Orthorhombic Gd2FeSbO7 from first principles

The starting structure is Materials Project mp-1224759.

VASP relaxed the atoms and the lattice in PBE+U, with PBE PAW potentials (O, Fe_pv, Sb, Gd), a 520 eV cutoff, Gaussian smearing of 0.05 eV, U = 5.3 eV on Fe d, U = 6 eV on Gd f and 4×4×4 k-points along the computed cell's own vectors. The spins are collinear and spin–orbit coupling is left out, so no moment has an orbital part. An atom's moment is the part within a sphere round it, so the atoms' moments needn't add up to the cell's. In a test, such moments on V to Ni lay typically 0.2 to 0.4 μB from measured ordered moments. In a test, a search of spin orders like the one below ended with antiparallel spins for three in four known antiferromagnets, and with parallel ones for seven in eight ferromagnets.

Computing times, on virtual CPUs of a shared Intel Xeon server
Method | k-points | Work | Runs | Total CPU time
PBE+U (VASP) | 4×4×4 | 1 cell of 22 atoms, relaxed | 6 | 14 h
A total includes any relaxation, mostly from another method's geometry, and further runs for band edges, spin states, other properties or references, whose cells and meshes can differ.

The PBE+U formation energy is against the pure elements, each relaxed by the same method but with no U on Fe. It includes the fitted corrections of Wang et al. (2021) that the Materials Project uses: −0.687 eV for each O and −2.256 eV for each Fe. In a test on known compounds, such values lay typically 0.05 eV per atom from measured enthalpies, and over 0.18 in one case of ten. It doesn't show whether the crystal is stable against other compounds.

Net spin moment of the 22-atom cell: PBE+U gives 0.00 μB
Formation energy: PBE+U gives −2.842 eV/atom
Volume: PBE+U gives 12.88 Å³ per atom

In PBE+U the state given has antiparallel spins that cancel, and a gap at the computed k-points. Its spins started with sizes of 5 μB on Fe and 7 μB on Gd. The crystal was first relaxed from a start with parallel spins, and two other patterns of signs were then tried at that geometry. The lower lay 16 meV per atom of Fe or Gd below the first state, so it was relaxed in its turn and is the one given. The first had parallel spins, with a net moment of 38.00 μB for this cell. An order that wasn't tried may lie lower. The relaxation kept the symmetry of the atoms and their starting spins. Any distortions of under 0.02 Å were then averaged out.

The crystal is orthorhombic (Imma). Its 22-atom cell in extended XYZ format, in Å:
22
Lattice="-3.6612 3.7194 5.2021 3.6612 -3.7194 5.2021 3.6612 3.7194 -5.2021" pbc="T T T"
O 0 1.86 1.715
O 0 1.86 6.02
O 1.486 0.278 3.898
O -1.486 3.441 3.898
O 2.175 3.997 -1.305
O 1.486 3.441 3.898
O 3.661 1.86 3.487
O 3.661 1.86 -0.818
O 2.175 3.441 1.305
O 5.147 0.278 1.305
O 1.486 -0.278 6.507
O 2.175 0.278 1.305
O 3.661 -1.86 3.888
O 0 5.579 1.314
Fe 1.831 1.86 2.601
Fe -1.831 1.86 2.601
Sb 0 0 5.202
Sb 3.661 0 0
Gd 1.831 1.86 -2.601
Gd 1.831 -1.86 2.601
Gd 0 0 0
Gd 0 3.719 0

Spin moments in μB, in the same order of atoms:
PBE+U: 0.00 0.00 0.06 −0.06 −0.05 0.05 0.00 0.00 0.06 −0.06 −0.05 0.05 0.00 0.00 4.31 −4.31 0.00 0.00 6.83 −6.83 6.84 −6.84